Relaxed structures: Co16Ga15Ni

A second Ni atom was put on Ga sites at different distances from the first, in Ni-doped CoGa. All runs used one cell of 32 atoms, in which the atoms and the lattice relaxed.

Co16Ga15Ni (Fm-3m), relaxed in r2SCAN:
{"group": "Fm-3m", "cell": {"a": 11.351}, "sites": [["Co", "32f", 0.1243, 0.1243, 0.1243], ["Co", "32f", 0.1258, 0.1258, 0.3742], ["Ga", "4a", 0, 0, 0], ["Ga", "8c", 0.25, 0.25, 0.25], ["Ga", "24d", 0, 0.25, 0.25], ["Ga", "24e", 0, 0, 0.2555], ["Ni", "4b", 0, 0, 0.5]]}

Co16Ga15Ni (Fm-3m), relaxed in PBEsol:
{"group": "Fm-3m", "cell": {"a": 11.332}, "sites": [["Co", "32f", 0.1243, 0.1243, 0.1243], ["Co", "32f", 0.1258, 0.1258, 0.3742], ["Ga", "4a", 0, 0, 0], ["Ga", "8c", 0.25, 0.25, 0.25], ["Ga", "24d", 0, 0.25, 0.25], ["Ga", "24e", 0, 0, 0.2556], ["Ni", "4b", 0, 0, 0.5]]}

Co8Ga7Ni (I4/mmm), close pair, spin-polarized, relaxed in r2SCAN:
{"group": "I4/mmm", "cell": {"a": 8.041, "c": 11.417}, "sites": [["Co", "8i", 0, 0.2459, 0], ["Co", "8j", 0, 0.2496, 0.5], ["Co", "16n", 0, 0.2496, 0.2505], ["Ga", "4e", 0, 0, 0.3725], ["Ga", "8g", 0, 0.5, 0.1248], ["Ga", "16m", 0.247, 0.247, 0.1253], ["Ni", "4e", 0, 0, 0.126]]}

Co8Ga7Ni (I4/mmm), close pair, spin-polarized, relaxed in PBEsol:
{"group": "I4/mmm", "cell": {"a": 7.987, "c": 11.333}, "sites": [["Co", "8i", 0, 0.2505, 0], ["Co", "8j", 0, 0.2481, 0.5], ["Co", "16n", 0, 0.2502, 0.2518], ["Ga", "4e", 0, 0, 0.3709], ["Ga", "8g", 0, 0.5, 0.1247], ["Ga", "16m", 0.2444, 0.2444, 0.125], ["Ni", "4e", 0, 0, 0.1224]]}

Co8Ga7Ni (Cmmm), middle pair, relaxed in r2SCAN:
{"group": "Cmmm", "cell": {"a": 8.014, "b": 11.327, "c": 4.0}, "sites": [["Co", "4i", 0, 0.1268, 0], ["Co", "4i", 0, 0.3761, 0], ["Co", "8q", 0.2476, 0.3753, 0.5], ["Ga", "2c", 0, 0.5, 0.5], ["Ga", "4e", 0.25, 0.25, 0], ["Ga", "4g", 0.2397, 0, 0], ["Ga", "4j", 0, 0.2451, 0.5], ["Ni", "2d", 0, 0, 0.5]]}

Co8Ga7Ni (Cmmm), middle pair, relaxed in PBEsol:
{"group": "Cmmm", "cell": {"a": 8.002, "b": 11.302, "c": 3.996}, "sites": [["Co", "4i", 0, 0.1264, 0], ["Co", "4i", 0, 0.376, 0], ["Co", "8q", 0.2478, 0.3754, 0.5], ["Ga", "2c", 0, 0.5, 0.5], ["Ga", "4e", 0.25, 0.25, 0], ["Ga", "4g", 0.2399, 0, 0], ["Ga", "4j", 0, 0.2449, 0.5], ["Ni", "2d", 0, 0, 0.5]]}

Co8Ga7Ni (Fd-3m), far pair, spin-polarized, relaxed in r2SCAN:
{"group": "Fd-3m", "origin": 2, "cell": {"a": 11.359}, "sites": [["Co", "16c", 0, 0, 0], ["Co", "16d", 0, 0, 0.5], ["Co", "32e", 0.0013, 0.0013, 0.7487], ["Ga", "8b", 0.125, 0.125, 0.625], ["Ga", "48f", 0.121, 0.375, 0.375], ["Ni", "8a", 0.125, 0.125, 0.125]]}

Co8Ga7Ni (Fd-3m), far pair, spin-polarized, relaxed in PBEsol:
{"group": "Fd-3m", "origin": 2, "cell": {"a": 11.305}, "sites": [["Co", "16c", 0, 0, 0], ["Co", "16d", 0, 0, 0.5], ["Co", "32e", 0.0012, 0.0012, 0.7488], ["Ga", "8b", 0.125, 0.125, 0.625], ["Ga", "48f", 0.1201, 0.375, 0.375], ["Ni", "8a", 0.125, 0.125, 0.125]]}
